Relaxed structures: Zr4C3O

In Zr4C3O, a fraction x of the C atoms was replaced by N. Every composition used one cell of 8 atoms with 3 of these sites, and the atoms and the lattice relaxed.

Zr4C3O (Cmmm), relaxed in PBEsol (our DFT code):
{"group": "Cmmm", "cell": {"a": 6.585, "b": 9.267, "c": 3.28}, "sites": [["C", "2c", 0, 0.5, 0.5], ["C", "4e", 0.25, 0.25, 0], ["O", "2d", 0, 0, 0.5], ["Zr", "4g", 0.2399, 0.5, 0], ["Zr", "4j", 0, 0.2524, 0.5]]}

Zr4C3O (Cmmm), relaxed in BEEF-vdW (VASP):
{"group": "Cmmm", "cell": {"a": 6.663, "b": 9.365, "c": 3.312}, "sites": [["C", "2c", 0, 0.5, 0.5], ["C", "4e", 0.25, 0.25, 0], ["O", "2d", 0, 0, 0.5], ["Zr", "4g", 0.238, 0.5, 0], ["Zr", "4j", 0, 0.253, 0.5]]}

Zr4C3O (Cmmm), relaxed in HSE06 (our DFT code):
{"group": "Cmmm", "cell": {"a": 6.613, "b": 9.303, "c": 3.291}, "sites": [["C", "2c", 0, 0.5, 0.5], ["C", "4e", 0.25, 0.25, 0], ["O", "2d", 0, 0, 0.5], ["Zr", "4g", 0.2388, 0.5, 0], ["Zr", "4j", 0, 0.2528, 0.5]]}

Zr4C2NO (Cmmm), relaxed in PBEsol (our DFT code):
{"group": "Cmmm", "cell": {"a": 6.537, "b": 9.206, "c": 3.258}, "sites": [["C", "4e", 0.25, 0.25, 0], ["N", "2c", 0, 0.5, 0.5], ["O", "2d", 0, 0, 0.5], ["Zr", "4g", 0.2386, 0.5, 0], ["Zr", "4j", 0, 0.253, 0.5]]}

Zr4C2NO (Cmmm), relaxed in BEEF-vdW (VASP):
{"group": "Cmmm", "cell": {"a": 6.614, "b": 9.309, "c": 3.293}, "sites": [["C", "4e", 0.25, 0.25, 0], ["N", "2c", 0, 0.5, 0.5], ["O", "2d", 0, 0, 0.5], ["Zr", "4g", 0.2372, 0.5, 0], ["Zr", "4j", 0, 0.2534, 0.5]]}

Zr4C2NO (Cmmm), relaxed in HSE06 (our DFT code):
{"group": "Cmmm", "cell": {"a": 6.562, "b": 9.241, "c": 3.266}, "sites": [["C", "4e", 0.25, 0.25, 0], ["N", "2c", 0, 0.5, 0.5], ["O", "2d", 0, 0, 0.5], ["Zr", "4g", 0.2371, 0.5, 0], ["Zr", "4j", 0, 0.2535, 0.5]]}

Zr4CN2O (Cmmm), relaxed in PBEsol (our DFT code):
{"group": "Cmmm", "cell": {"a": 6.485, "b": 9.183, "c": 3.243}, "sites": [["C", "2c", 0, 0.5, 0.5], ["N", "4e", 0.25, 0.25, 0], ["O", "2d", 0, 0, 0.5], ["Zr", "4g", 0.2377, 0.5, 0], ["Zr", "4j", 0, 0.2577, 0.5]]}

Zr4CN2O (Cmmm), relaxed in HSE06 (our DFT code):
{"group": "Cmmm", "cell": {"a": 6.506, "b": 9.223, "c": 3.249}, "sites": [["C", "2c", 0, 0.5, 0.5], ["N", "4e", 0.25, 0.25, 0], ["O", "2d", 0, 0, 0.5], ["Zr", "4g", 0.2358, 0.5, 0], ["Zr", "4j", 0, 0.2596, 0.5]]}

Zr4N3O (Cmmm), relaxed in HSE06 (our DFT code):
{"group": "Cmmm", "cell": {"a": 6.452, "b": 9.136, "c": 3.235}, "sites": [["N", "2c", 0, 0.5, 0.5], ["N", "4e", 0.25, 0.25, 0], ["O", "2d", 0, 0, 0.5], ["Zr", "4g", 0.2336, 0.5, 0], ["Zr", "4j", 0, 0.2585, 0.5]]}
